Relaxed structures: Ni3C

In Ni3C, every C atom was replaced by B, Si or Ge. Each began in the structure of Ni3C, and the atoms and the lattice relaxed within its symmetry.

Ni3C (R-3c), relaxed in rMS-RPBEl (VASP):
{"group": "R-3c", "cell": {"a": 4.565, "c": 12.849}, "sites": [["C", "6b", 0, 0, 0], ["Ni", "18e", 0, 0.3243, 0.75]]}

Ni3B (R-3c), relaxed in r2SCAN (our DFT code):
{"group": "R-3c", "cell": {"a": 4.543, "c": 13.159}, "sites": [["B", "6b", 0, 0, 0], ["Ni", "18e", 0, 0.3128, 0.75]]}

Ni3B (R-3c), relaxed in PBEsol (our DFT code):
{"group": "R-3c", "cell": {"a": 4.537, "c": 13.087}, "sites": [["B", "6b", 0, 0, 0], ["Ni", "18e", 0, 0.3121, 0.75]]}

Ni3B (R-3c), relaxed in rMS-RPBEl (VASP):
{"group": "R-3c", "cell": {"a": 4.569, "c": 13.128}, "sites": [["B", "6b", 0, 0, 0], ["Ni", "18e", 0, 0.3107, 0.25]]}

Ni3B (R-3c), relaxed in HSE06 (our DFT code):
{"group": "R-3c", "cell": {"a": 4.537, "c": 13.134}, "sites": [["B", "6b", 0, 0, 0], ["Ni", "18e", 0, 0.3143, 0.25]]}

Ni3B (R-3c), held on the lattice of Ni3C, relaxed in r2SCAN (our DFT code):
{"group": "R-3c", "cell": {"a": 4.549, "c": 12.831}, "sites": [["B", "6b", 0, 0, 0], ["Ni", "18e", 0, 0.311, 0.25]]}

Ni3B (R-3c), held on the lattice of Ni3C, relaxed in PBEsol (our DFT code):
{"group": "R-3c", "cell": {"a": 4.529, "c": 12.808}, "sites": [["B", "6b", 0, 0, 0], ["Ni", "18e", 0, 0.3104, 0.25]]}

Ni3B (R-3c), held on the lattice of Ni3C, relaxed in rMS-RPBEl (VASP):
{"group": "R-3c", "cell": {"a": 4.565, "c": 12.848}, "sites": [["B", "6b", 0, 0, 0], ["Ni", "18e", 0, 0.309, 0.25]]}

Ni3B (R-3c), held on the lattice of Ni3C, relaxed in HSE06 (our DFT code):
{"group": "R-3c", "cell": {"a": 4.56, "c": 12.703}, "sites": [["B", "6b", 0, 0, 0], ["Ni", "18e", 0, 0.312, 0.75]]}
